Relaxed structures: CdPb5O6

A uniaxial stress strained a sheet of CdPb5O6 in its plane, at right angles to a shortest lattice vector. Positive strain is tensile. The atoms and the rest of the lattice relaxed, so that the only stress is the imposed one.

A sheet of CdPb5O6, -0.5% uniaxial strain in its plane, at right angles to a shortest lattice vector, relaxed in PBEsol (VASP):
12
Lattice="11.423 0 0 0 4.2742 0 0 0 15.4396" pbc="T T F"
Pb 0.007 2.137 6.441
Pb 3.801 2.137 6.441
Cd 7.615 2.137 7.334
O 0.041 0 7.45
O 3.766 0 7.45
O 1.904 2.137 7.718
O 7.615 0 7.888
O 5.523 2.137 7.914
O 9.708 2.137 7.914
Pb 1.904 0 8.756
Pb 5.517 0 8.931
Pb 9.714 0 8.931

A sheet of CdPb5O6, +0.5% uniaxial strain in its plane, at right angles to a shortest lattice vector, relaxed in PBEsol (VASP):
12
Lattice="11.5378 0 0 0 4.2424 0 0 0 15.4396" pbc="T T F"
Pb 0.01 2.121 6.436
Pb 3.836 2.121 6.436
Cd 7.692 2.121 7.343
O 0.046 0 7.464
O 3.8 0 7.464
O 1.923 2.121 7.699
O 7.692 0 7.931
O 5.586 2.121 7.888
O 9.798 2.121 7.888
Pb 1.923 0 8.756
Pb 5.568 0 8.931
Pb 9.816 0 8.931

A sheet of CdPb5O6, +1% uniaxial strain in its plane, at right angles to a shortest lattice vector, relaxed in PBEsol (VASP):
12
Lattice="11.5952 0 0 0 4.2249 0 0 0 15.4396" pbc="T T F"
Pb 0.009 2.112 6.433
Pb 3.856 2.112 6.433
Cd 7.73 2.112 7.349
O 0.047 0 7.47
O 3.818 0 7.47
O 1.933 2.112 7.686
O 5.618 2.112 7.876
O 9.843 2.112 7.876
O 7.73 0 7.956
Pb 1.933 0 8.754
Pb 5.593 0 8.932
Pb 9.867 0 8.932

A sheet of CdPb5O6, +1% uniaxial strain in its plane, at right angles to a shortest lattice vector, other dimensions held, relaxed in PBEsol (VASP):
12
Lattice="11.5952 0 0 0 4.2588 0 0 0 15.4396" pbc="T T F"
Pb 0.012 2.129 6.447
Pb 3.853 2.129 6.447
Cd 7.73 2.129 7.349
O 0.047 0 7.469
O 3.818 0 7.469
O 1.933 2.129 7.704
O 7.73 0 7.919
O 5.618 2.129 7.884
O 9.842 2.129 7.884
Pb 1.933 0 8.755
Pb 5.601 0 8.92
Pb 9.859 0 8.92
